Relaxed structures: Pb4SeTe3

In Pb4SeTe3, every Pb atom was replaced by Cd or Sn. Each began in the structure of Pb4SeTe3, and the atoms and the lattice relaxed within its symmetry.

Pb4SeTe3 (P4/mmm), relaxed in PBEsol (VASP):
{"group": "P4/mmm", "cell": {"a": 4.5, "c": 12.741}, "sites": [["Pb", "1c", 0.5, 0.5, 0], ["Pb", "1d", 0.5, 0.5, 0.5], ["Pb", "2g", 0, 0, 0.2583], ["Se", "1b", 0, 0, 0.5], ["Te", "1a", 0, 0, 0], ["Te", "2h", 0.5, 0.5, 0.2507]]}

Cd4SeTe3 (P4/mmm), unstable to distortion according to a learned potential, relaxed in PBEsol (VASP):
{"group": "P4/mmm", "cell": {"a": 4.183, "c": 11.874}, "sites": [["Cd", "1c", 0.5, 0.5, 0], ["Cd", "1d", 0.5, 0.5, 0.5], ["Cd", "2g", 0, 0, 0.2623], ["Se", "1b", 0, 0, 0.5], ["Te", "1a", 0, 0, 0], ["Te", "2h", 0.5, 0.5, 0.2545]]}

Sn4SeTe3 (P4/mmm), unstable to distortion according to a learned potential, relaxed in PBEsol (VASP):
{"group": "P4/mmm", "cell": {"a": 4.397, "c": 12.407}, "sites": [["Se", "1b", 0, 0, 0.5], ["Sn", "1c", 0.5, 0.5, 0], ["Sn", "1d", 0.5, 0.5, 0.5], ["Sn", "2g", 0, 0, 0.2589], ["Te", "1a", 0, 0, 0], ["Te", "2h", 0.5, 0.5, 0.2501]]}

Sn4SeTe3 (P4/mmm), held on the lattice of Pb4SeTe3, relaxed in PBEsol (VASP):
{"group": "P4/mmm", "cell": {"a": 4.5, "c": 12.742}, "sites": [["Se", "1b", 0, 0, 0.5], ["Sn", "1c", 0.5, 0.5, 0], ["Sn", "1d", 0.5, 0.5, 0.5], ["Sn", "2g", 0, 0, 0.26], ["Te", "1a", 0, 0, 0], ["Te", "2h", 0.5, 0.5, 0.2509]]}
